Relaxed structures: ThRhAl

One point defect at a time was put into ThRhAl: Rh vacancy (next to 6 Al and 3 Th); Th vacancy; B interstitial. The perfect cell has 27 atoms. Its lattice was held, and the atoms relaxed.

ThRhAl (P31m), relaxed in r2SCAN:
{"group": "P31m", "cell": {"a": 7.163, "c": 4.158}, "sites": [["Al", "3c", 0, 0.7734, 0.0001], ["Rh", "1a", 0, 0, 0.5], ["Rh", "2b", "1/3", "2/3", 0.9996], ["Th", "3c", 0, 0.4207, 0.5002]]}

ThRhAl (P31m), relaxed in PBEsol:
{"group": "P31m", "cell": {"a": 7.085, "c": 4.138}, "sites": [["Al", "3c", 0, 0.7703, 0.0001], ["Rh", "1a", 0, 0, 0.4999], ["Rh", "2b", "1/3", "2/3", 0.9997], ["Th", "3c", 0, 0.4198, 0.5001]]}

A neutral Rh vacancy (next to 6 Al and 3 Th) in ThRhAl (P31m), 27-atom cell, relaxed in r2SCAN:
{"group": "R3m", "cell": {"a": 12.406, "c": 12.475}, "sites": [["Al", "9b", 0.0758, 0.1516, 0.0009], ["Al", "9b", 0.0761, 0.1523, 0.3352], ["Al", "9b", 0.0773, 0.1546, 0.6637], ["Rh", "3a", 0, 0, 0.1694], ["Rh", "3a", 0, 0, 0.4996], ["Rh", "18c", 0.0002, 0.3346, 0.6667], ["Th", "9b", 0.1935, 0.3869, 0.1678], ["Th", "9b", 0.1935, 0.3869, 0.8344], ["Th", "9b", 0.1963, 0.3926, 0.4971]]}

A neutral Rh vacancy (next to 6 Al and 3 Th) in ThRhAl (P31m), 27-atom cell, relaxed in PBEsol:
{"group": "R3m", "cell": {"a": 12.272, "c": 12.413}, "sites": [["Al", "9b", 0.0767, 0.1535, 0.0004], ["Al", "9b", 0.077, 0.1541, 0.3354], ["Al", "9b", 0.0783, 0.1566, 0.664], ["Rh", "3a", 0, 0, 0.1686], ["Rh", "3a", 0, 0, 0.5005], ["Rh", "18c", 0.0002, 0.3346, 0.6667], ["Th", "9b", 0.1935, 0.3871, 0.1679], ["Th", "9b", 0.1937, 0.3875, 0.8341], ["Th", "9b", 0.1963, 0.3927, 0.4973]]}

A neutral Th vacancy in ThRhAl (P31m), 27-atom cell, relaxed in r2SCAN:
26
Lattice="3.5813 6.2029 4.1584 7.1625 0 -4.1584 -3.5813 6.2029 -4.1584" pbc="T T T"
Rh 3.619 6.137 -6.241
Al 1.991 6.241 -4.19
Al 4.344 7.599 -4.19
Al 4.447 4.704 -4.122
Th 2.166 3.584 -2.088
Th 6.557 6.12 -2.088
Th -0.573 6.19 -2.081
Rh 3.579 6.207 -2.084
Th 2.068 8.824 -2.056
Th 5.67 9.794 -2.081
Rh 0.008 4.142 -0.07
Rh 7.153 8.267 -0.07
Al 0.762 1.423 0.041
Al 4.417 4.755 -0.003
Al 1.947 6.169 -0.012
Al 9.131 6.255 0.041
Al 4.427 7.601 -0.012
Rh 0.002 8.268 -0.006
Rh 3.583 10.335 -0.006
Al 0.807 11.008 -0.038
Rh 3.455 2.096 0.096
Rh 7.201 4.258 0.096
Th 2.086 8.793 2.018
Th 1.987 3.596 2.099
Rh 3.566 6.23 2.079
Th 6.636 6.281 2.099

A neutral Th vacancy in ThRhAl (P31m), 27-atom cell, relaxed in PBEsol:
26
Lattice="3.5425 6.1358 4.1377 7.085 0 -4.1377 -3.5425 6.1358 -4.1377" pbc="T T T"
Rh 3.597 6.042 -6.205
Al 1.94 6.19 -4.176
Al 4.297 7.55 -4.176
Al 4.418 4.619 -4.084
Th 2.134 3.548 -2.08
Th -0.573 6.127 -2.069
Rh 3.543 6.135 -2.077
Th 6.488 6.062 -2.08
Th 5.608 9.696 -2.069
Th 2.05 8.722 -2.047
Rh 0.025 4.103 -0.066
Rh 7.062 8.166 -0.066
Al 4.391 4.666 -0.021
Al 1.912 6.107 -0.013
Al 4.383 7.534 -0.013
Rh -0.005 8.18 -0.008
Rh 3.546 10.23 -0.008
Al 0.811 10.867 -0.037
Al 0.752 1.434 0.051
Rh 3.425 2.067 0.089
Rh 7.125 4.203 0.089
Al 9.01 6.201 0.051
Th 2.062 8.7 2.011
Th 1.975 3.574 2.088
Rh 3.53 6.158 2.07
Th 6.545 6.212 2.088

A neutral B interstitial in ThRhAl (P31m), 27-atom cell, relaxed in r2SCAN:
28
Lattice="3.5813 6.2029 4.1584 7.1625 0 -4.1584 -3.5813 6.2029 -4.1584" pbc="T T T"
Rh 3.603 6.203 -6.276
Rh 7.139 4.169 -4.172
Al 2.036 6.203 -4.232
Rh 7.139 8.237 -4.172
Rh 3.651 2.163 -4.065
Al 4.523 4.886 -4.136
B 6.631 6.203 -4.141
Al 4.523 7.52 -4.136
Rh 3.651 10.243 -4.065
Th -0.615 6.203 -2.501
Th 2.045 3.635 -2.095
Th 2.045 8.771 -2.095
Th 5.711 2.626 -2.043
Rh 3.461 6.203 -2.041
Th 5.711 9.78 -2.043
Th 6.522 6.203 -1.64
Al 0.73 1.481 -0.072
Rh 3.596 2.11 -0.09
Rh 3.596 10.295 -0.09
Al 0.73 10.925 -0.072
Al 1.789 6.203 0.008
Al 4.261 4.791 0.05
Al 9.145 6.203 0.064
Al 4.261 7.615 0.05
Th 2.025 3.58 2.059
Rh 3.466 6.203 2.076
Th 6.565 6.203 2.072
Th 2.025 8.826 2.059

A neutral B interstitial in ThRhAl (P31m), 27-atom cell, relaxed in PBEsol:
28
Lattice="3.5425 6.1358 4.1377 7.085 0 -4.1377 -3.5425 6.1358 -4.1377" pbc="T T T"
Rh 3.561 6.136 -6.244
Rh 7.065 4.108 -4.154
Al 1.983 6.136 -4.212
Rh 7.065 8.164 -4.154
Al 4.472 4.818 -4.111
B 6.512 6.136 -4.116
Al 4.472 7.454 -4.111
Rh 3.619 2.147 -4.042
Rh 3.619 10.125 -4.042
Th -0.614 6.136 -2.467
Th 2.025 3.6 -2.084
Th 2.025 8.671 -2.084
Th 5.659 2.6 -2.032
Rh 3.419 6.136 -2.027
Th 5.659 9.672 -2.032
Th 6.451 6.136 -1.65
Al 0.739 1.473 -0.075
Rh 3.559 2.084 -0.093
Rh 3.559 10.188 -0.093
Al 0.739 10.799 -0.075
Al 4.239 4.72 0.049
Al 1.753 6.136 0.011
Al 4.239 7.552 0.049
Al 9.026 6.136 0.063
Th 2.008 3.541 2.046
Th 2.008 8.73 2.046
Rh 3.426 6.136 2.064
Th 6.492 6.136 2.056
